Relaxed structures from a DFT study of P on N's site in Si2CN4 (Aea2)

They can include metastable forms and reference structures, such as a clean host or a free molecule. Learned potentials proposed many of the starting structures, and made any amorphous part.

A periodic cell (C24N95PSi48, charge -2), relaxed in r2SCAN:
168
Lattice="0 -13.9259 0 0 0 -14.5487 10.9346 -6.963 -7.2743" pbc="T T T"
P 10.764 -20.099 -21.537
N 10.239 -17.074 -21.078
Si 7.632 -18.067 -19.377
Si 10.39 -16.767 -19.409
Si 8.797 -9.749 -19.445
N 10.758 -15.144 -19.084
N 8.424 -8.133 -19.134
C 8.194 -6.949 -19.148
N 7.932 -5.774 -19.07
N 7.558 -10.705 -18.676
N 10.287 -10.147 -18.663
N 8.877 -17.12 -18.641
Si 8.717 -16.745 -16.974
Si 7.694 -11.08 -17.001
Si 4.934 -9.754 -16.975
Si 10.432 -9.789 -16.988
Si 5.931 -4.08 -16.962
C 8.206 -13.913 -16.761
N 8.369 -15.108 -16.713
N 8.048 -12.717 -16.75
N 10.811 -8.164 -16.718
N 5.286 -8.113 -16.709
C 5.419 -6.913 -16.728
N 5.555 -5.714 -16.688
N 7.479 -17.69 -16.229
N 10.231 -17.118 -16.216
N 6.191 -10.695 -16.242
N 3.448 -10.173 -16.233
N 8.918 -10.137 -16.232
N 4.752 -3.075 -16.222
C 0.897 -14.285 -15.106
N 0.615 -1.604 -14.914
Si 7.63 -18.067 -14.562
Si 0.53 -11.139 -14.607
Si 6.011 -11.09 -14.575
Si 3.271 -9.793 -14.569
Si 8.751 -9.784 -14.555
Si 2.233 -4.172 -14.57
Si 10.387 -16.765 -14.537
Si 4.904 -16.697 -14.547
N 10.741 -15.128 -14.285
C 5.464 -13.905 -14.303
C 10.93 -13.937 -14.313
N 5.657 -12.717 -14.336
N 2.94 -8.158 -14.318
N 8.376 -8.156 -14.3
C 2.837 -6.958 -14.33
C 8.181 -6.966 -14.335
N 2.754 -5.758 -14.271
N 7.984 -5.777 -14.312
N 5.301 -15.094 -14.188
N 6.128 -17.69 -13.804
N 8.873 -17.139 -13.8
N 2.043 -10.7 -13.795
N 7.527 -10.749 -13.811
N 4.796 -10.139 -13.806
N 10.261 -10.146 -13.804
N 0.694 -3.989 -13.794
N 3.403 -3.158 -13.79
Si 8.706 -16.78 -12.124
Si 2.191 -11.108 -12.147
Si 7.671 -11.121 -12.136
Si 4.934 -9.791 -12.131
Si 10.424 -9.809 -12.119
Si 0.55 -4.208 -12.114
Si 5.968 -4.144 -12.135
Si 3.248 -2.804 -12.123
N 8.285 -15.153 -11.918
C 8.162 -13.954 -11.919
C 2.733 -13.914 -11.87
N 8.034 -12.754 -11.869
N 10.797 -8.183 -11.862
C 5.442 -6.968 -11.901
N 5.558 -5.769 -11.899
N 2.855 -15.115 -11.819
N 2.638 -12.713 -11.83
N 5.325 -8.168 -11.843
C 0.001 -6.991 -11.787
N 0.175 -5.801 -11.677
N 7.488 -17.752 -11.375
N 10.227 -17.112 -11.384
N 0.684 -10.752 -11.368
N 6.156 -10.758 -11.38
N 8.895 -10.162 -11.395
N 3.416 -10.135 -11.377
N 2.062 -3.808 -11.369
N 4.771 -3.162 -11.372
Si 7.638 -18.152 -9.697
Si 4.94 -16.747 -9.696
Si 10.341 -16.733 -9.702
Si 0.528 -11.107 -9.699
Si 5.999 -11.106 -9.699
Si 8.783 -9.857 -9.702
Si 3.262 -9.785 -9.703
Si 2.22 -4.145 -9.695
N 10.365 -15.058 -9.486
C 10.878 -13.969 -9.536
C 0.025 -13.931 -9.465
C 5.48 -13.931 -9.457
C 8.244 -7.039 -9.465
N 7.892 -5.885 -9.509
N 5.329 -15.126 -9.419
N 0.176 -12.736 -9.411
N 5.634 -12.736 -9.432
N 2.905 -8.154 -9.433
N 8.563 -8.202 -9.4
C 2.758 -6.958 -9.447
N 2.615 -5.761 -9.395
N 7.501 -10.735 -8.954
N 10.216 -10.426 -8.977
N 6.131 -17.739 -8.941
N 8.858 -17.21 -8.941
N 2.035 -10.73 -8.938
N 4.773 -10.148 -8.947
N 0.704 -3.796 -8.947
N 3.42 -3.159 -8.948
Si 10.561 -9.857 -7.365
Si 8.722 -16.769 -7.278
Si 2.204 -11.088 -7.259
Si 7.729 -11.079 -7.279
Si 4.947 -9.777 -7.271
Si 0.546 -4.15 -7.27
Si 5.979 -4.13 -7.253
Si 3.263 -2.804 -7.271
N 8.296 -15.127 -7.079
C 8.2 -13.924 -7.075
N 2.878 -15.105 -7.03
C 2.727 -13.91 -7.047
N 2.575 -12.716 -7.015
N 8.097 -12.718 -7.016
N 5.3 -8.143 -7.034
C 5.447 -6.946 -7.034
N 0.182 -5.783 -7.011
N 5.587 -5.751 -6.976
N 8.972 -10.09 -6.572
N 7.49 -17.704 -6.503
N 0.688 -10.741 -6.507
N 6.198 -10.714 -6.534
N 3.432 -10.132 -6.511
N 2.056 -3.781 -6.526
N 4.767 -3.151 -6.51
Si 6.029 -11.054 -4.855
Si 4.909 -16.678 -4.828
Si 0.539 -11.121 -4.821
Si 3.253 -9.79 -4.82
Si 2.253 -4.112 -4.837
N 5.366 -15.062 -4.654
C 5.489 -13.865 -4.628
N 0.129 -12.749 -4.604
N 5.642 -12.669 -4.57
N 2.838 -8.155 -4.576
C 2.771 -6.947 -4.627
N 2.708 -5.741 -4.634
C 0.006 -0.022 -4.612
N 6.121 -17.664 -4.089
N 2.062 -10.799 -4.082
N 4.804 -10.084 -4.112
N 0.705 -3.837 -4.128
N 3.391 -3.065 -4.079
Si 0.607 -4.245 -2.454
Si 2.178 -11.191 -2.359
Si 3.175 -2.627 -2.366
N 0.447 -5.915 -2.272
N 2.786 -14.999 -2.055
N 2.328 -12.737 -1.876
N 0.716 -10.521 -1.679
N 2.1 -3.861 -1.706
C 2.098 -13.988 -1.568

A periodic cell (C24N95PSi48, charge -3, atomic moments summing to 0.5 μB), relaxed in r2SCAN:
168
Lattice="0 -13.9259 0 0 0 -14.5487 10.9346 -6.963 -7.2743" pbc="T T T"
P 10.739 -20.088 -21.551
N 10.241 -17.058 -21.072
Si 7.634 -18.074 -19.373
Si 10.391 -16.773 -19.406
Si 8.806 -9.75 -19.442
N 10.751 -15.152 -19.052
N 8.424 -8.14 -19.109
C 8.2 -6.955 -19.139
N 7.932 -5.781 -19.067
N 7.564 -10.707 -18.669
N 10.288 -10.163 -18.654
N 8.877 -17.13 -18.633
Si 8.718 -16.753 -16.968
Si 7.695 -11.084 -16.997
Si 4.935 -9.769 -16.968
Si 10.433 -9.793 -16.985
Si 5.928 -4.089 -16.957
C 8.214 -13.918 -16.756
N 8.374 -15.113 -16.706
N 8.061 -12.722 -16.746
N 10.811 -8.167 -16.713
N 5.322 -8.131 -16.714
C 5.444 -6.929 -16.73
N 5.577 -5.73 -16.689
N 7.478 -17.693 -16.222
N 10.232 -17.125 -16.206
N 6.193 -10.713 -16.234
N 3.448 -10.159 -16.234
N 8.92 -10.141 -16.225
N 4.748 -3.093 -16.221
C 0.949 -14.277 -15.07
N 0.699 -1.613 -14.678
Si 7.626 -18.064 -14.554
Si 4.888 -16.705 -14.55
Si 0.523 -11.16 -14.612
Si 6.013 -11.102 -14.566
Si 3.271 -9.793 -14.57
Si 2.218 -4.174 -14.564
Si 10.387 -16.768 -14.529
Si 8.751 -9.785 -14.549
N 10.738 -15.128 -14.281
C 5.468 -13.916 -14.294
C 10.925 -13.937 -14.307
N 5.683 -12.731 -14.313
N 2.979 -8.152 -14.303
N 8.373 -8.155 -14.299
C 2.871 -6.952 -14.328
C 8.182 -6.965 -14.329
N 2.796 -5.752 -14.282
N 7.989 -5.776 -14.304
N 5.298 -15.104 -14.187
N 6.124 -17.691 -13.799
N 8.871 -17.139 -13.793
N 2.039 -10.682 -13.791
N 7.53 -10.748 -13.802
N 4.798 -10.152 -13.801
N 10.26 -10.142 -13.795
N 0.67 -4.077 -13.794
N 3.401 -3.173 -13.779
Si 2.181 -11.117 -12.158
Si 8.705 -16.776 -12.117
Si 7.676 -11.112 -12.124
Si 4.929 -9.799 -12.129
Si 10.426 -9.798 -12.109
Si 0.548 -4.231 -12.111
Si 5.964 -4.143 -12.131
Si 3.24 -2.805 -12.122
N 8.271 -15.146 -11.932
C 2.735 -13.918 -11.865
C 8.161 -13.947 -11.918
N 8.043 -12.746 -11.858
N 10.789 -8.17 -11.867
C 5.442 -6.972 -11.9
N 5.566 -5.773 -11.894
N 2.873 -15.116 -11.791
N 2.636 -12.717 -11.829
N 5.318 -8.171 -11.844
C 0 -7 -11.741
N 0.182 -5.812 -11.609
N 7.484 -17.745 -11.37
N 10.226 -17.099 -11.379
N 6.158 -10.755 -11.371
N 0.688 -10.745 -11.355
N 8.898 -10.154 -11.384
N 3.417 -10.15 -11.371
N 2.058 -3.812 -11.362
N 4.766 -3.168 -11.365
Si 7.639 -18.14 -9.69
Si 4.934 -16.745 -9.693
Si 10.343 -16.715 -9.692
Si 0.533 -11.108 -9.693
Si 6.01 -11.101 -9.69
Si 3.265 -9.792 -9.702
Si 8.796 -9.841 -9.687
Si 2.216 -4.146 -9.69
N 10.32 -15.032 -9.505
C 0.029 -13.934 -9.463
C 5.478 -13.926 -9.454
C 10.839 -13.944 -9.543
C 8.227 -7.026 -9.463
N 7.872 -5.873 -9.509
N 5.316 -15.12 -9.421
N 0.183 -12.739 -9.402
N 5.64 -12.732 -9.424
N 2.906 -8.157 -9.433
N 8.528 -8.192 -9.406
C 2.759 -6.96 -9.443
N 2.618 -5.764 -9.386
N 10.234 -10.374 -8.963
N 6.13 -17.727 -8.934
N 8.853 -17.194 -8.937
N 2.04 -10.732 -8.927
N 7.512 -10.734 -8.948
N 4.777 -10.147 -8.941
N 0.704 -3.796 -8.935
N 3.418 -3.161 -8.94
Si 8.727 -16.768 -7.27
Si 7.744 -11.071 -7.272
Si 4.951 -9.776 -7.263
Si 10.606 -9.821 -7.327
Si 0.546 -4.148 -7.258
Si 3.261 -2.808 -7.262
Si 2.205 -11.086 -7.248
Si 5.981 -4.124 -7.247
N 8.278 -15.127 -7.07
C 8.192 -13.923 -7.071
N 2.871 -15.107 -7.026
C 2.724 -13.912 -7.04
N 2.575 -12.717 -7.008
N 8.092 -12.717 -7.017
N 5.297 -8.139 -7.033
C 5.444 -6.942 -7.033
N 0.174 -5.782 -7.005
N 5.579 -5.746 -6.978
N 8.978 -10.089 -6.563
N 7.489 -17.704 -6.497
N 0.69 -10.737 -6.498
N 6.205 -10.709 -6.53
N 3.437 -10.135 -6.504
N 2.056 -3.784 -6.516
N 4.766 -3.149 -6.503
Si 6.038 -11.059 -4.853
Si 4.907 -16.686 -4.816
Si 0.543 -11.111 -4.806
Si 3.258 -9.797 -4.807
Si 2.25 -4.108 -4.821
N 5.369 -15.07 -4.643
C 5.498 -13.874 -4.629
N 0.118 -12.737 -4.603
N 5.663 -12.68 -4.588
N 2.869 -8.154 -4.573
C 2.775 -6.948 -4.62
N 2.686 -5.744 -4.629
C 0.002 -0.01 -4.605
N 6.123 -17.672 -4.085
N 2.065 -10.795 -4.076
N 4.811 -10.1 -4.107
N 0.703 -3.826 -4.12
N 3.395 -3.071 -4.072
Si 0.603 -4.22 -2.439
Si 3.156 -2.601 -2.35
Si 2.17 -11.213 -2.337
N 0.405 -5.89 -2.274
N 2.762 -15.001 -2.034
N 2.312 -12.725 -1.815
N 0.724 -10.475 -1.669
N 2.102 -3.871 -1.701
C 2.031 -14 -1.491

A periodic cell (C24N95PSi48, charge -1, atomic moments summing to 0.5 μB), relaxed in r2SCAN:
168
Lattice="0 -13.9259 0 0 0 -14.5487 10.9346 -6.963 -7.2743" pbc="T T T"
P 10.372 -19.868 -21.136
N 10.262 -16.921 -21.078
Si 7.635 -18.106 -19.374
Si 10.377 -16.728 -19.381
Si 8.766 -9.769 -19.421
N 8.413 -8.145 -19.136
C 8.118 -6.977 -19.107
N 10.658 -15.117 -18.953
C 10.898 -13.939 -18.991
N 7.787 -5.821 -18.998
N 7.53 -10.728 -18.66
N 10.265 -10.155 -18.657
N 6.134 -17.669 -18.627
N 8.879 -17.17 -18.633
Si 8.713 -16.767 -16.969
Si 7.679 -11.109 -16.988
Si 4.938 -9.78 -16.969
Si 10.412 -9.783 -16.984
Si 5.974 -4.137 -16.962
C 8.184 -13.94 -16.759
C 10.932 -6.961 -16.757
N 8.323 -15.138 -16.723
N 8.04 -12.742 -16.738
N 5.315 -8.155 -16.702
N 10.774 -8.156 -16.716
C 5.447 -6.956 -16.728
N 5.578 -5.758 -16.691
N 7.492 -17.72 -16.207
N 10.228 -17.114 -16.211
N 6.164 -10.75 -16.23
N 8.899 -10.152 -16.227
N 3.425 -10.145 -16.226
N 4.761 -3.172 -16.21
Si 6.004 -11.118 -14.554
Si 8.736 -9.791 -14.552
Si 7.652 -18.077 -14.535
Si 4.913 -16.75 -14.534
Si 10.39 -16.754 -14.538
C 0.429 -14.156 -14.482
Si 0.469 -11.132 -14.503
Si 3.256 -9.812 -14.546
Si 2.214 -4.196 -14.54
N 0.376 -1.474 -14.521
N 5.309 -15.131 -14.262
N 10.762 -15.126 -14.281
C 5.47 -13.938 -14.308
C 10.93 -13.933 -14.316
N 5.643 -12.746 -14.292
N 2.9 -8.189 -14.262
N 8.359 -8.165 -14.289
C 2.81 -6.989 -14.317
C 8.195 -6.971 -14.31
N 2.741 -5.786 -14.309
N 8.033 -5.777 -14.271
N 6.136 -17.721 -13.788
N 8.875 -17.112 -13.787
N 2.043 -10.773 -13.803
N 7.517 -10.757 -13.8
N 4.782 -10.161 -13.803
N 10.248 -10.15 -13.798
N 0.67 -4.014 -13.792
N 3.397 -3.177 -13.788
Si 8.727 -16.759 -12.107
Si 2.183 -11.116 -12.129
Si 7.668 -11.11 -12.12
Si 4.928 -9.793 -12.129
Si 10.408 -9.802 -12.119
Si 0.541 -4.204 -12.099
Si 5.985 -4.148 -12.111
Si 3.253 -2.808 -12.116
C 2.729 -13.918 -11.854
C 8.208 -13.931 -11.878
N 8.043 -12.736 -11.851
N 5.31 -8.165 -11.874
N 10.805 -8.183 -11.859
C 5.461 -6.969 -11.888
N 2.902 -15.111 -11.828
N 8.377 -15.125 -11.847
N 2.585 -12.723 -11.792
N 5.613 -5.774 -11.843
N 0.198 -5.795 -11.661
N 7.498 -17.711 -11.362
N 10.236 -17.144 -11.363
N 6.15 -10.754 -11.376
N 0.691 -10.703 -11.363
N 3.413 -10.141 -11.38
N 8.887 -10.14 -11.378
N 2.051 -3.789 -11.366
N 4.773 -3.174 -11.366
Si 7.66 -18.095 -9.687
Si 10.402 -16.807 -9.679
Si 4.936 -16.739 -9.692
Si 0.522 -11.099 -9.702
Si 5.991 -11.098 -9.697
Si 3.253 -9.781 -9.707
Si 8.757 -9.808 -9.689
Si 2.21 -4.141 -9.693
C 5.463 -13.918 -9.458
C 2.74 -6.957 -9.456
C 8.228 -6.988 -9.458
N 7.968 -5.812 -9.49
N 10.772 -15.182 -9.431
N 5.304 -15.112 -9.432
N 0.155 -12.729 -9.449
N 5.621 -12.723 -9.423
N 2.885 -8.153 -9.438
N 8.467 -8.169 -9.395
N 2.597 -5.761 -9.409
N 7.497 -10.73 -8.952
N 10.227 -10.288 -8.955
N 4.768 -10.133 -8.951
N 6.151 -17.703 -8.935
N 8.882 -17.142 -8.931
N 2.035 -10.738 -8.943
N 0.695 -3.781 -8.947
N 3.422 -3.169 -8.942
Si 8.718 -16.727 -7.261
Si 2.196 -11.102 -7.271
Si 7.683 -11.082 -7.278
Si 10.493 -9.875 -7.291
Si 4.929 -9.769 -7.276
Si 0.534 -4.148 -7.276
Si 5.997 -4.13 -7.258
Si 3.264 -2.813 -7.269
N 8.207 -15.12 -7.076
C 8.129 -13.917 -7.072
N 2.872 -15.119 -7.005
C 2.721 -13.923 -7.038
N 2.568 -12.728 -7.012
N 8.032 -12.715 -7.015
N 5.277 -8.139 -7.015
C 5.441 -6.945 -7.037
N 0.163 -5.776 -7.019
N 5.591 -5.75 -7.003
N 7.512 -17.72 -6.499
N 0.682 -10.751 -6.515
N 6.164 -10.714 -6.528
N 3.419 -10.143 -6.519
N 8.922 -10.132 -6.542
N 2.049 -3.789 -6.527
N 4.777 -3.157 -6.513
Si 6.013 -11.082 -4.855
Si 2.208 -4.15 -4.852
Si 4.918 -16.719 -4.835
Si 0.534 -11.124 -4.84
Si 3.263 -9.79 -4.84
N 5.263 -15.087 -4.582
C 5.45 -13.897 -4.618
N 0.184 -12.757 -4.592
N 5.636 -12.706 -4.598
N 2.886 -8.164 -4.581
C 2.744 -6.968 -4.62
N 2.603 -5.772 -4.603
C 0.025 -0.025 -4.612
N 2.046 -10.755 -4.092
N 4.786 -10.13 -4.099
N 0.686 -3.824 -4.11
N 3.405 -3.171 -4.092
Si 2.202 -11.125 -2.409
Si 0.544 -4.209 -2.437
Si 3.24 -2.827 -2.408
N 2.87 -15.133 -2.158
C 2.734 -13.937 -2.183
N 2.641 -12.735 -2.187
C 0.035 -7.034 -2.208
N 0.241 -5.849 -2.206
N 0.696 -10.78 -1.66
N 2.047 -3.831 -1.673

A periodic cell (C24N95PSi48, charge +1, atomic moments summing to 0.6 μB), relaxed in r2SCAN:
168
Lattice="0 -13.9259 0 0 0 -14.5487 10.9346 -6.963 -7.2743" pbc="T T T"
C 10.902 -7.197 -21.49
N 10.223 -16.935 -21.076
P 10.764 -19.726 -20.575
Si 7.631 -18.05 -19.375
Si 10.349 -16.63 -19.372
Si 8.718 -9.757 -19.417
N 8.327 -8.127 -19.244
C 8.113 -6.944 -19.158
N 10.663 -15.015 -19.058
C 10.885 -13.831 -19.092
N 7.924 -5.759 -19.04
N 7.51 -10.721 -18.661
N 10.245 -10.058 -18.672
N 8.862 -17.089 -18.639
Si 8.699 -16.724 -16.957
Si 7.667 -11.085 -16.982
Si 4.93 -9.76 -16.988
Si 10.392 -9.73 -16.979
Si 5.972 -4.126 -16.969
C 10.912 -20.838 -16.779
N 8.31 -15.104 -16.703
C 8.176 -13.906 -16.737
N 8.043 -12.708 -16.714
N 5.306 -8.139 -16.724
N 10.758 -8.105 -16.695
C 5.444 -6.941 -16.744
N 5.581 -5.745 -16.704
N 7.489 -17.702 -16.22
N 10.221 -17.073 -16.214
N 6.147 -10.731 -16.24
N 3.407 -10.111 -16.235
N 8.882 -10.109 -16.237
N 4.755 -3.156 -16.225
Si 4.936 -16.711 -14.556
Si 5.996 -11.093 -14.566
Si 8.726 -9.774 -14.553
Si 3.306 -9.716 -14.569
Si 7.649 -18.07 -14.546
Si 10.383 -16.736 -14.531
Si 0.539 -10.936 -14.5
Si 2.231 -4.114 -14.549
N 5.346 -15.099 -14.297
N 10.768 -15.117 -14.251
C 5.471 -13.902 -14.322
C 10.929 -13.923 -14.323
N 5.593 -12.704 -14.281
N 8.348 -8.155 -14.264
N 2.966 -8.092 -14.304
C 8.184 -6.962 -14.303
C 2.802 -6.901 -14.303
N 8.02 -5.768 -14.281
N 2.647 -5.709 -14.233
N 6.132 -17.703 -13.801
N 8.867 -17.102 -13.79
N 7.514 -10.76 -13.818
N 2.055 -10.624 -13.793
N 4.793 -10.11 -13.807
N 10.243 -10.146 -13.815
N 0.694 -3.805 -13.799
N 3.405 -3.095 -13.806
Si 8.72 -16.771 -12.11
Si 7.654 -11.138 -12.147
Si 2.191 -11.009 -12.122
Si 4.95 -9.768 -12.128
Si 10.402 -9.817 -12.136
Si 0.537 -4.077 -12.103
Si 5.98 -4.142 -12.128
Si 3.288 -2.755 -12.124
N 2.432 -12.683 -11.961
C 8.198 -13.955 -11.873
C 2.733 -13.855 -11.912
N 8.021 -12.762 -11.873
C 5.458 -6.956 -11.877
N 5.588 -5.759 -11.857
N 8.379 -15.145 -11.807
N 2.983 -15.029 -11.84
N 5.326 -8.154 -11.831
N 10.802 -8.206 -11.831
N 0.167 -5.686 -11.787
N 7.497 -17.741 -11.37
N 10.23 -17.168 -11.365
N 6.144 -10.762 -11.387
N 0.673 -10.624 -11.385
N 8.874 -10.167 -11.405
N 3.435 -10.123 -11.365
N 2.044 -3.687 -11.379
N 4.784 -3.154 -11.371
Si 7.65 -18.122 -9.7
Si 10.38 -16.815 -9.697
Si 4.949 -16.742 -9.69
Si 5.962 -11.107 -9.71
Si 0.506 -11.046 -9.711
Si 8.72 -9.841 -9.732
Si 3.254 -9.744 -9.693
Si 2.201 -4.096 -9.711
C 5.464 -13.928 -9.454
N 0.135 -12.681 -9.541
C 8.248 -7.013 -9.46
C 2.726 -6.923 -9.497
N 2.566 -5.729 -9.496
N 10.809 -15.216 -9.395
N 5.351 -15.127 -9.411
N 5.577 -12.727 -9.436
N 8.492 -8.195 -9.406
N 2.884 -8.118 -9.45
N 8.028 -5.827 -9.441
N 2.022 -10.71 -8.959
N 7.473 -10.744 -8.963
N 10.204 -10.345 -8.998
N 0.68 -3.746 -8.972
N 3.425 -3.153 -8.954
N 6.146 -17.741 -8.942
N 8.87 -17.157 -8.939
N 4.759 -10.126 -8.95
Si 10.371 -9.994 -7.356
Si 8.674 -16.715 -7.289
Si 2.178 -11.1 -7.286
Si 7.624 -11.102 -7.291
Si 4.907 -9.775 -7.272
N 10.848 -8.303 -7.34
Si 5.985 -4.152 -7.259
Si 0.528 -4.138 -7.301
Si 3.262 -2.803 -7.279
N 8.204 -15.114 -7.084
C 2.717 -13.919 -7.057
C 8.12 -13.913 -7.079
N 2.55 -12.726 -7.055
N 0.16 -5.767 -7.062
N 2.883 -15.111 -7.002
N 8.034 -12.712 -7.016
N 5.268 -8.152 -7.001
C 5.439 -6.96 -7.017
N 5.614 -5.768 -6.971
N 7.512 -17.727 -6.513
N 0.665 -10.759 -6.523
N 6.135 -10.729 -6.526
N 8.881 -10.151 -6.548
N 3.396 -10.145 -6.523
N 2.046 -3.788 -6.55
N 4.777 -3.162 -6.526
Si 0.526 -11.149 -4.852
Si 5.988 -11.092 -4.85
Si 2.209 -4.162 -4.88
Si 4.911 -16.719 -4.85
Si 3.238 -9.794 -4.844
N 5.261 -15.095 -4.576
C 5.444 -13.905 -4.611
N 0.186 -12.78 -4.589
N 5.626 -12.714 -4.585
N 2.842 -8.177 -4.569
C 2.731 -6.978 -4.628
N 2.622 -5.777 -4.624
C 0.022 -0.048 -4.607
N 6.127 -17.672 -4.09
N 2.031 -10.776 -4.081
N 4.765 -10.129 -4.109
N 0.679 -3.854 -4.134
N 3.396 -3.171 -4.111
Si 0.56 -4.246 -2.472
Si 2.207 -11.127 -2.404
Si 3.241 -2.819 -2.436
N 2.837 -15.128 -2.165
C 2.729 -13.929 -2.163
C 0.078 -7.068 -2.195
N 0.305 -5.886 -2.199
N 2.615 -12.73 -2.084
N 2.031 -3.793 -1.679
N 0.661 -10.83 -1.646

A periodic cell (C12N47PSi24, charge +2), relaxed in r2SCAN:
84
Lattice="10.9346 0 0 5.4673 -6.963 -7.2743 5.4673 6.963 -7.2743" pbc="T T T"
C 16.421 0.005 -14.312
C 11.22 -0.301 -13.998
P 11.185 1.114 -13.003
N 12.873 1.118 -12.338
C 13.442 0 -12.109
N 19.211 -1.207 -11.881
N 13.895 -1.069 -11.908
C 19.087 -0.008 -11.885
N 18.989 1.193 -11.842
Si 7.688 -4.17 -9.672
Si 13.135 -4.151 -9.711
Si 15.872 -2.858 -9.681
Si 10.411 -2.798 -9.71
Si 16.948 2.747 -9.731
Si 11.424 2.849 -9.718
Si 14.19 4.104 -9.705
Si 8.698 4.152 -9.701
N 11.073 1.209 -9.595
C 16.47 -0.076 -9.456
C 10.937 0.012 -9.516
N 16.604 1.119 -9.489
N 16.334 -1.273 -9.365
N 10.821 -1.183 -9.416
N 11.614 -3.805 -8.971
N 14.348 -3.184 -8.953
N 8.883 -3.131 -8.968
N 7.497 3.163 -8.954
N 12.936 3.189 -8.962
N 15.683 3.657 -8.971
N 10.216 3.795 -8.953
N 17.062 -3.884 -8.916
Si 11.473 -4.157 -7.288
Si 14.149 -2.78 -7.295
Si 8.813 -2.711 -7.311
Si 13.088 2.815 -7.285
Si 7.683 2.851 -7.277
Si 15.819 3.952 -7.319
Si 10.404 4.169 -7.282
Si 6.024 -3.945 -7.222
N 16.339 5.656 -7.202
C 13.604 0.012 -7.064
N 11.063 -5.76 -6.975
N 13.684 -1.189 -7.037
N 8.509 -1.095 -7.026
C 8.298 0.087 -7.016
N 13.521 1.214 -7.033
N 10.835 5.769 -7.023
N 8.102 1.271 -6.931
N 13 -3.819 -6.545
N 7.536 -3.587 -6.537
N 10.281 -3.157 -6.539
N 15.69 -3.04 -6.532
N 6.156 3.176 -6.522
N 11.586 3.16 -6.522
N 14.325 3.788 -6.534
N 8.863 3.879 -6.532
Si 13.141 -4.156 -4.865
Si 7.632 -3.991 -4.896
Si 10.428 -2.835 -4.858
Si 8.771 4.139 -4.851
Si 4.874 -2.698 -4.838
Si 11.464 2.785 -4.844
Si 5.997 2.87 -4.835
Si 14.166 4.143 -4.84
C 10.883 -0.02 -4.578
C 5.459 0.076 -4.552
N 11.065 1.173 -4.565
N 10.685 -1.209 -4.522
N 5.269 -1.114 -4.505
N 5.656 1.26 -4.528
N 11.629 -3.807 -4.116
N 6.131 -3.692 -4.133
N 8.925 -3.313 -4.09
N 3.394 -3.153 -4.107
N 12.978 3.138 -4.081
N 7.505 3.28 -4.099
N 4.776 3.848 -4.122
N 10.259 3.794 -4.095
C 8.237 -0.018 -2.275
N 8.063 1.176 -2.259
N 8.427 -1.212 -2.239
N 2.828 -1.2 -2.138
C 2.739 0 -2.139
N 2.643 1.201 -2.054

A periodic cell (C12N47PSi24, charge -2), relaxed in r2SCAN:
84
Lattice="10.9346 0 0 5.4673 -6.963 -7.2743 5.4673 6.963 -7.2743" pbc="T T T"
C 16.381 0.02 -14.322
C 11.796 -0.39 -13.476
C 12.982 -0.09 -12.442
N 13.18 1.142 -12.057
N 13.705 -1.085 -11.983
C 19.138 0.02 -11.86
N 19.434 -1.149 -11.81
N 18.813 1.182 -11.825
Si 7.65 -4.099 -9.71
Si 13.162 -4.108 -9.705
Si 10.422 -2.827 -9.715
Si 15.862 -2.741 -9.712
Si 11.483 2.854 -9.697
Si 16.901 2.904 -9.681
Si 8.722 4.153 -9.689
Si 14.211 4.174 -9.678
N 10.784 -1.181 -9.513
C 10.962 0.014 -9.521
C 16.337 0.085 -9.478
N 11.122 1.209 -9.461
N 16.444 1.287 -9.482
N 16.243 -1.116 -9.398
N 17.085 -3.716 -8.959
N 8.902 -3.165 -8.955
N 11.643 -3.761 -8.936
N 14.357 -3.12 -8.942
N 7.497 3.196 -8.942
N 12.993 3.207 -8.917
N 10.238 3.791 -8.941
N 15.745 3.914 -8.887
Si 6.01 -4.166 -7.256
Si 11.476 -4.127 -7.266
Si 8.741 -2.81 -7.278
Si 14.201 -2.781 -7.264
Si 7.689 2.764 -7.278
Si 10.371 4.153 -7.266
P 16.273 -6.251 -7.156
N 8.348 1.211 -7.195
Si 13.163 2.88 -7.241
C 8.361 0.011 -7.124
Si 16.028 4.134 -7.145
N 11.093 -5.75 -7.011
N 8.412 -1.183 -7.005
N 13.758 -1.157 -7.014
C 13.651 0.045 -7.012
N 10.747 5.791 -7.045
N 13.53 1.246 -6.946
N 6.112 2.781 -6.564
N 12.986 -3.767 -6.512
N 7.51 -3.692 -6.527
N 10.259 -3.157 -6.522
N 15.715 -3.115 -6.529
N 11.627 3.229 -6.515
N 8.867 3.78 -6.535
N 14.4 3.849 -6.514
N 6.004 5.306 -6.338
Si 7.625 -4.214 -4.872
Si 8.63 4.307 -4.887
Si 13.11 -4.13 -4.833
Si 4.913 -2.804 -4.847
Si 10.362 -2.788 -4.841
Si 6.04 2.743 -4.832
Si 11.421 2.907 -4.834
Si 14.237 4.169 -4.839
N 5.097 -1.144 -4.609
N 10.663 -1.124 -4.62
C 10.869 0.068 -4.617
N 11.072 1.258 -4.571
C 5.452 -0.002 -4.495
N 5.789 1.141 -4.31
N 6.162 -3.665 -4.064
N 11.621 -3.687 -4.082
N 3.414 -3.209 -4.082
N 8.888 -3.233 -4.073
N 7.526 3.198 -4.097
N 12.957 3.257 -4.106
N 4.776 3.689 -4.087
N 10.202 3.897 -4.12
N 2.586 1.224 -2.265
N 2.892 -1.169 -2.186
N 8.271 -1.168 -2.248
C 2.728 0.027 -2.24
C 8.192 0.036 -2.21
N 8.082 1.235 -2.138
